Relaxed structures: AlN

A uniaxial stress strained AlN along [0001]. Positive strain is tensile. The atoms and the rest of the lattice relaxed, so that the only stress is the imposed one.

AlN (P63mc), relaxed in PBE (GPAW):
{"group": "P6_3mc", "cell": {"a": 3.136, "c": 5.028}, "sites": [["Al", "2b", "1/3", "2/3", 0.9968], ["N", "2b", "1/3", "2/3", 0.3782]]}

AlN (P63mc), -1.6% uniaxial strain along [0001], relaxed in PBE (GPAW):
{"group": "P6_3mc", "cell": {"a": 3.147, "c": 4.948}, "sites": [["Al", "2b", "1/3", "2/3", 0.9948], ["N", "2b", "1/3", "2/3", 0.3802]]}

AlN (P63mc), -1.6% uniaxial strain along [0001], relaxed in LDA (VASP):
{"group": "P6_3mc", "cell": {"a": 3.105, "c": 4.873}, "sites": [["Al", "2b", "1/3", "2/3", 0.9944], ["N", "2b", "1/3", "2/3", 0.3806]]}

AlN (P63mc), -1.6% uniaxial strain along [0001], relaxed in r2SCAN (VASP):
{"group": "P6_3mc", "cell": {"a": 3.115, "c": 4.896}, "sites": [["Al", "2b", "1/3", "2/3", 0.9948], ["N", "2b", "1/3", "2/3", 0.3802]]}

AlN (P63mc), -1.6% uniaxial strain along [0001], relaxed in PBEsol+D3 (SIESTA):
{"group": "P6_3mc", "cell": {"a": 3.117, "c": 4.904}, "sites": [["Al", "2b", "1/3", "2/3", 0.9947], ["N", "2b", "1/3", "2/3", 0.3803]]}

AlN (P63mc), -0.8% uniaxial strain along [0001], relaxed in PBE (GPAW):
{"group": "P6_3mc", "cell": {"a": 3.141, "c": 4.988}, "sites": [["Al", "2b", "1/3", "2/3", 0.9958], ["N", "2b", "1/3", "2/3", 0.3792]]}

AlN (P63mc), -0.8% uniaxial strain along [0001], relaxed in LDA (VASP):
{"group": "P6_3mc", "cell": {"a": 3.099, "c": 4.912}, "sites": [["Al", "2b", "1/3", "2/3", 0.9955], ["N", "2b", "1/3", "2/3", 0.3795]]}

AlN (P63mc), -0.8% uniaxial strain along [0001], relaxed in r2SCAN (VASP):
{"group": "P6_3mc", "cell": {"a": 3.11, "c": 4.936}, "sites": [["Al", "2b", "1/3", "2/3", 0.9958], ["N", "2b", "1/3", "2/3", 0.3792]]}

AlN (P63mc), -0.8% uniaxial strain along [0001], relaxed in PBEsol+D3 (SIESTA):
{"group": "P6_3mc", "cell": {"a": 3.111, "c": 4.944}, "sites": [["Al", "2b", "1/3", "2/3", 0.9958], ["N", "2b", "1/3", "2/3", 0.3792]]}

AlN (P63mc), +0.8% uniaxial strain along [0001], relaxed in PBE (GPAW):
{"group": "P6_3mc", "cell": {"a": 3.131, "c": 5.068}, "sites": [["Al", "2b", "1/3", "2/3", 0.9976], ["N", "2b", "1/3", "2/3", 0.3774]]}

AlN (P63mc), +0.8% uniaxial strain along [0001], relaxed in LDA (VASP):
{"group": "P6_3mc", "cell": {"a": 3.089, "c": 4.991}, "sites": [["Al", "2b", "1/3", "2/3", 0.9974], ["N", "2b", "1/3", "2/3", 0.3776]]}

AlN (P63mc), +0.8% uniaxial strain along [0001], relaxed in r2SCAN (VASP):
{"group": "P6_3mc", "cell": {"a": 3.1, "c": 5.015}, "sites": [["Al", "2b", "1/3", "2/3", 0.9975], ["N", "2b", "1/3", "2/3", 0.3775]]}

AlN (P63mc), +0.8% uniaxial strain along [0001], relaxed in PBEsol+D3 (SIESTA):
{"group": "P6_3mc", "cell": {"a": 3.101, "c": 5.023}, "sites": [["Al", "2b", "1/3", "2/3", 0.9978], ["N", "2b", "1/3", "2/3", 0.3772]]}

AlN (P63mc), +1.6% uniaxial strain along [0001], relaxed in PBE (GPAW):
{"group": "P6_3mc", "cell": {"a": 3.127, "c": 5.108}, "sites": [["Al", "2b", "1/3", "2/3", 0.9984], ["N", "2b", "1/3", "2/3", 0.3766]]}

AlN (P63mc), +1.6% uniaxial strain along [0001], relaxed in LDA (VASP):
{"group": "P6_3mc", "cell": {"a": 3.084, "c": 5.031}, "sites": [["Al", "2b", "1/3", "2/3", 0.9983], ["N", "2b", "1/3", "2/3", 0.3767]]}

AlN (P63mc), +1.6% uniaxial strain along [0001], relaxed in r2SCAN (VASP):
{"group": "P6_3mc", "cell": {"a": 3.096, "c": 5.055}, "sites": [["Al", "2b", "1/3", "2/3", 0.9982], ["N", "2b", "1/3", "2/3", 0.3768]]}

AlN (P63mc), +1.6% uniaxial strain along [0001], relaxed in PBEsol+D3 (SIESTA):
{"group": "P6_3mc", "cell": {"a": 3.097, "c": 5.063}, "sites": [["Al", "2b", "1/3", "2/3", 0.9987], ["N", "2b", "1/3", "2/3", 0.3763]]}

AlN (P63mc), +1.6% uniaxial strain along [0001], other dimensions held, relaxed in PBE (GPAW):
{"group": "P6_3mc", "cell": {"a": 3.136, "c": 5.108}, "sites": [["Al", "2b", "1/3", "2/3", 0.9981], ["N", "2b", "1/3", "2/3", 0.3769]]}

AlN (P63mc), +1.6% uniaxial strain along [0001], other dimensions held, relaxed in LDA (VASP):
{"group": "P6_3mc", "cell": {"a": 3.094, "c": 5.031}, "sites": [["Al", "2b", "1/3", "2/3", 0.998], ["N", "2b", "1/3", "2/3", 0.377]]}

AlN (P63mc), +1.6% uniaxial strain along [0001], other dimensions held, relaxed in r2SCAN (VASP):
{"group": "P6_3mc", "cell": {"a": 3.105, "c": 5.055}, "sites": [["Al", "2b", "1/3", "2/3", 0.998], ["N", "2b", "1/3", "2/3", 0.377]]}

AlN (P63mc), +1.6% uniaxial strain along [0001], other dimensions held, relaxed in PBEsol+D3 (SIESTA):
{"group": "P6_3mc", "cell": {"a": 3.106, "c": 5.063}, "sites": [["Al", "2b", "1/3", "2/3", 0.9984], ["N", "2b", "1/3", "2/3", 0.3766]]}
